BaCaAl2Ga6 (C222)

This crystal was modelled from BaSrAl8 (Cmmm; itself made from SrAl4 by substitution) by replacing Sr by Ca, then replacing 75% of the Al by Ga in an ordered pattern.

How was it computed?
Structure relaxed by PBE in the program GPAW. Relaxed separately: the machine-learned potential MACE-MPA-0.

Computing times, on virtual CPUs of a shared server
Method | k-points | One run
PBE (GPAW) | 6×6×5 | 3.4 min on 2 CPUs
MACE-MPA-0 | n/a | under 1 s on 1 CPU
One run is the wall time to compute the 10-atom cell from scratch, at fixed geometry with those k-points, plus any analysis of its bands, orbitals and charges, which differs between methods.

The density of states is a broadened average over interpolated bands, and can be 20% or more from the value at the Fermi level itself.

What does the calculation predict?
Property | Method and value
Formation energy (eV/atom) | PBE gives −0.354, MACE-MPA-0 gives −0.374
Volume per atom (Å³) | PBE gives 22.08, MACE-MPA-0 gives 21.89
Bulk modulus (GPa) | MACE-MPA-0 gives 43
Density of states within 0.4 eV of E_F (states/eV per atom) | PBE gives 0.28

It has no band gap in PBE.

What is known of its stability?
At 0 K, MACE-MPA-0 finds no imaginary vibration in a supercell of 80 atoms.

Where are the atoms?
The crystal is orthorhombic (C222). Its primitive cell in POSCAR format:
BaCaAl2Ga6
1.0
3.1568 -5.5189 0
3.1568 5.5189 0
0 0 6.3363
Ga Al Ca Ba
6 2 1 1
Direct
0 0.5 0.7469
0.3832 0.6168 0
0.6168 0.3832 0
0.5 0 0.2531
0.8837 0.1163 0.5
0.1163 0.8837 0.5
0.5 0 0.7465
0 0.5 0.2535
0.5 0.5 0.5
0 0 0